Relaxed structures: As2O3

In As2O3, every As atom was replaced by P or Bi. Each began in the structure of As2O3, and the atoms and the lattice relaxed within its symmetry.

As2O3 (R3m), relaxed in HSE06+D3 (VASP):
{"group": "R3m", "cell": {"a": 5.298, "c": 11.388}, "sites": [["As", "3a", 0, 0, 0.0011], ["As", "3a", 0, 0, 0.3342], ["O", "9b", 0.1667, 0.3334, 0.0835]]}

As2O3 (R3m), relaxed in rev-vdW-DF2 (VASP) (doubtful: it relaxed to a cell whose proportions differ from the given one's by over 8%):
{"group": "R3m", "cell": {"a": 5.391, "c": 10.628}, "sites": [["As", "3a", 0, 0, 0.3289], ["As", "3a", 0, 0, 0.9948], ["O", "9b", 0.0008, 0.5004, 0.754]]}

As2O3 (R3m), relaxed in r2SCAN+D3(BJ) (VASP):
{"group": "R3m", "cell": {"a": 5.305, "c": 10.99}, "sites": [["As", "3a", 0, 0, 0.3317], ["As", "3a", 0, 0, 0.9984], ["O", "9b", 0.0001, 0.5, 0.7519]]}

As2O3 (R3m), relaxed in LDA (GPAW) (doubtful: it relaxed to a cell whose proportions differ from the given one's by over 8%):
{"group": "R3m", "cell": {"a": 5.314, "c": 10.252}, "sites": [["As", "3a", 0, 0, 0.3268], ["As", "3a", 0, 0, 0.9935], ["O", "9b", 0.0005, 0.5003, 0.7551]]}

As2O3 (R3m), relaxed in BEEF-vdW (VASP):
{"group": "R3m", "cell": {"a": 5.421, "c": 11.501}, "sites": [["As", "3a", 0, 0, 0.3336], ["As", "3a", 0, 0, 0.9999], ["O", "9b", 0.0005, 0.5002, 0.7507]]}

P2O3 (R3m), relaxed in rev-vdW-DF2 (VASP) (doubtful: two programs disagree under rev-vdW-DF2):
{"group": "R3m", "cell": {"a": 4.953, "c": 11.854}, "sites": [["O", "9b", 0.1669, 0.3337, 0.0789], ["P", "3a", 0, 0, 0.0081], ["P", "3a", 0, 0, 0.341]]}

P2O3 (R3m), relaxed in r2SCAN+D3(BJ) (VASP) (doubtful: two programs disagree under rev-vdW-DF2):
{"group": "R3m", "cell": {"a": 4.91, "c": 11.946}, "sites": [["O", "9b", 0.1669, 0.3338, 0.0779], ["P", "3a", 0, 0, 0.0095], ["P", "3a", 0, 0, 0.3424]]}

P2O3 (R3m), relaxed in LDA (GPAW):
{"group": "R3m", "cell": {"a": 4.913, "c": 11.559}, "sites": [["O", "9b", 0.1669, 0.3339, 0.0796], ["P", "3a", 0, 0, 0.0071], ["P", "3a", 0, 0, 0.3397]]}

P2O3 (R3m), relaxed in BEEF-vdW (VASP):
{"group": "R3m", "cell": {"a": 4.967, "c": 12.728}, "sites": [["O", "9b", 0.0003, 0.5001, 0.2566], ["P", "3a", 0, 0, 0.6557], ["P", "3a", 0, 0, 0.9887]]}

Bi2O3 (R3m), unstable to distortion according to a learned potential, relaxed in rev-vdW-DF2 (VASP):
{"group": "R3m", "cell": {"a": 6.59, "c": 7.648}, "sites": [["Bi", "3a", 0, 0, 0.3406], ["Bi", "3a", 0, 0, 0.9235], ["O", "9b", 0.054, 0.527, 0.7739]]}

Bi2O3 (R3m), unstable to distortion according to a learned potential, relaxed in LDA (GPAW):
{"group": "R3m", "cell": {"a": 6.522, "c": 7.207}, "sites": [["Bi", "3a", 0, 0, 0.3486], ["Bi", "3a", 0, 0, 0.9149], ["O", "9b", 0.0589, 0.5295, 0.774]]}
